Relaxed structures: CsSnBrCl2

In CsSnBrCl2, every Sn atom was replaced by Ge or Pb. Each began in the structure of CsSnBrCl2, and the atoms and the lattice relaxed within its symmetry.

CsSnBrCl2 (P4/mmm), unstable to distortion according to a learned potential, relaxed in PBEsol (VASP):
{"group": "P4/mmm", "cell": {"a": 5.498, "c": 5.805}, "sites": [["Br", "1b", 0, 0, 0.5], ["Cl", "2f", 0, 0.5, 0], ["Cs", "1d", 0.5, 0.5, 0.5], ["Sn", "1a", 0, 0, 0]]}

CsGeBrCl2 (P4/mmm), held on the lattice of CsSnBrCl2, relaxed in PBEsol (VASP):
{"group": "P4/mmm", "cell": {"a": 5.498, "c": 5.805}, "sites": [["Br", "1b", 0, 0, 0.5], ["Cl", "2f", 0, 0.5, 0], ["Cs", "1d", 0.5, 0.5, 0.5], ["Ge", "1a", 0, 0, 0]]}
